Ga3SbBi2 (P3m1)

Ga3SbBi2 was derived from In3SbBi2 (P3m1; itself made from InBi by substitution) by replacing In by Ga.

Structure relaxed by PBEsol in the program GPAW. Relaxed separately: the machine-learned potential PET-OMAD-S.

Computing times, on virtual CPUs of a shared server
Method | k-points | One run
PBEsol (GPAW) | 10×10×4 | 2.3 min on 2 CPUs
LAK (VASP) | 10×10×4 | not given
PET-OMAD-S | n/a | under 1 s on 1 CPU
One run is the wall time to compute the 6-atom cell from scratch, at fixed geometry with those k-points, plus any analysis of its bands, orbitals and charges, which differs between methods.

The density of states is a broadened average over interpolated bands, and can be 20% or more from the value at the Fermi level itself. The orbitals' densities at the program's own Fermi level add up to more than the PBEsol density of states. Two such values in three are over 10% too low, and some by half.

data_Ga3SbBi2
_symmetry_space_group_name_H-M 'P3m1'
_symmetry_Int_Tables_number 156
_cell_length_a 4.422
_cell_length_b 4.422
_cell_length_c 10.836
_cell_angle_alpha 90
_cell_angle_beta 90
_cell_angle_gamma 120
loop_
_atom_site_label
_atom_site_fract_x
_atom_site_fract_y
_atom_site_fract_z
Ga1 0 0 0.9946
Ga2 0.6667 0.3333 0.3335
Ga3 0.3333 0.6667 0.6721
Sb1 0.3333 0.6667 0.9171
Bi1 0 0 0.2473
Bi2 0.6667 0.3333 0.5855

Property | PBEsol | PET-OMAD-S
Formation energy (eV/atom) | −0.021 | 0.002
Volume per atom (Å³) | 30.59 | 30.58
Bulk modulus (GPa) | n/a | 43
Density of states at E_F (states/eV per atom) | 0.06 | n/a

It has no band gap in PBEsol.

At 0 K, PET-OMAD-S finds no imaginary vibration in a supercell of 24 atoms.